Relaxed structures: ZnPbO3

One point defect at a time was put into ZnPbO3: Zn vacancy; Pb vacancy. The perfect cell has 40 atoms. Its lattice was held, and the atoms relaxed.

ZnPbO3 (R3c), relaxed in r2SCAN (VASP):
{"group": "R3c", "cell": {"a": 5.442, "c": 14.373}, "sites": [["O", "18b", 0.0424, 0.3595, 0.2742], ["Pb", "6a", 0, 0, 0.4989], ["Zn", "6a", 0, 0, 0.2166]]}

A neutral Zn vacancy in ZnPbO3 (R3c), 40-atom cell, spin-polarized, relaxed in r2SCAN (VASP):
{"group": "R3", "cell": {"a": 10.885, "c": 14.373}, "sites": [["O", "9b", 0.0045, 0.6516, 0.1104], ["O", "9b", 0.009, 0.3521, 0.605], ["O", "9b", 0.0093, 0.8554, 0.6065], ["O", "9b", 0.0132, 0.1888, 0.4399], ["O", "9b", 0.0137, 0.8288, 0.9417], ["O", "9b", 0.0209, 0.1684, 0.1042], ["O", "9b", 0.168, 0.6964, 0.9494], ["O", "9b", 0.172, 0.4865, 0.4401], ["Pb", "3a", 0, 0, 0.0086], ["Pb", "3a", 0, 0, 0.4978], ["Pb", "9b", 0.1668, 0.3351, 0.331], ["Pb", "9b", 0.168, 0.3421, 0.8321], ["Zn", "3a", 0, 0, 0.7196], ["Zn", "9b", 0.165, 0.828, 0.045], ["Zn", "9b", 0.1653, 0.8286, 0.5484]]}

A neutral Zn vacancy in ZnPbO3 (R3c), 40-atom cell, spin-polarized, relaxed in PBEsol (Quantum ESPRESSO):
{"group": "R3", "cell": {"a": 10.862, "c": 14.321}, "sites": [["O", "9b", 0.0058, 0.6519, 0.1108], ["O", "9b", 0.0094, 0.3526, 0.6055], ["O", "9b", 0.0108, 0.8568, 0.6072], ["O", "9b", 0.0132, 0.828, 0.941], ["O", "9b", 0.0142, 0.1901, 0.4409], ["O", "9b", 0.0208, 0.1678, 0.1043], ["O", "9b", 0.1698, 0.6967, 0.9496], ["O", "9b", 0.1727, 0.4862, 0.4401], ["Pb", "3a", 0, 0, 0.0077], ["Pb", "3a", 0, 0, 0.4974], ["Pb", "9b", 0.1671, 0.8325, 0.3304], ["Pb", "9b", 0.1687, 0.3427, 0.8322], ["Zn", "3a", 0, 0, 0.7184], ["Zn", "9b", 0.1653, 0.8285, 0.0451], ["Zn", "9b", 0.1661, 0.829, 0.5475]]}

A neutral Pb vacancy in ZnPbO3 (R3c), 40-atom cell, spin-polarized, relaxed in r2SCAN (VASP):
{"group": "R3", "cell": {"a": 10.885, "c": 14.373}, "sites": [["O", "9b", 0.0058, 0.8542, 0.6071], ["O", "9b", 0.0088, 0.3184, 0.9472], ["O", "9b", 0.0089, 0.6577, 0.1028], ["O", "9b", 0.0135, 0.1901, 0.4421], ["O", "9b", 0.0165, 0.8078, 0.9392], ["O", "9b", 0.0167, 0.1639, 0.1209], ["O", "9b", 0.1779, 0.6922, 0.9418], ["O", "9b", 0.1801, 0.0268, 0.777], ["Pb", "3a", 0, 0, 0.4965], ["Pb", "9b", 0.0033, 0.5013, 0.9971], ["Pb", "9b", 0.1634, 0.3342, 0.827], ["Zn", "3a", 0, 0, 0.1968], ["Zn", "3a", 0, 0, 0.7159], ["Zn", "9b", 0.0023, 0.5008, 0.216], ["Zn", "9b", 0.0104, 0.5018, 0.714]]}

A neutral Pb vacancy in ZnPbO3 (R3c), 40-atom cell, spin-polarized, relaxed in PBEsol (Quantum ESPRESSO):
{"group": "R3", "cell": {"a": 10.862, "c": 14.321}, "sites": [["O", "9b", 0.0027, 0.1542, 0.1146], ["O", "9b", 0.0069, 0.6898, 0.4375], ["O", "9b", 0.0073, 0.856, 0.609], ["O", "9b", 0.0091, 0.1907, 0.4439], ["O", "9b", 0.0102, 0.3186, 0.9479], ["O", "9b", 0.0185, 0.8015, 0.9399], ["O", "9b", 0.1668, 0.1495, 0.2705], ["O", "9b", 0.1812, 0.485, 0.4439], ["Pb", "3a", 0, 0, 0.4963], ["Pb", "9b", 0.0034, 0.5016, 0.4975], ["Pb", "9b", 0.0048, 0.5031, 0.998], ["Zn", "3a", 0, 0, 0.194], ["Zn", "3a", 0, 0, 0.7158], ["Zn", "9b", 0.0001, 0.5007, 0.2177], ["Zn", "9b", 0.0196, 0.5067, 0.7128]]}
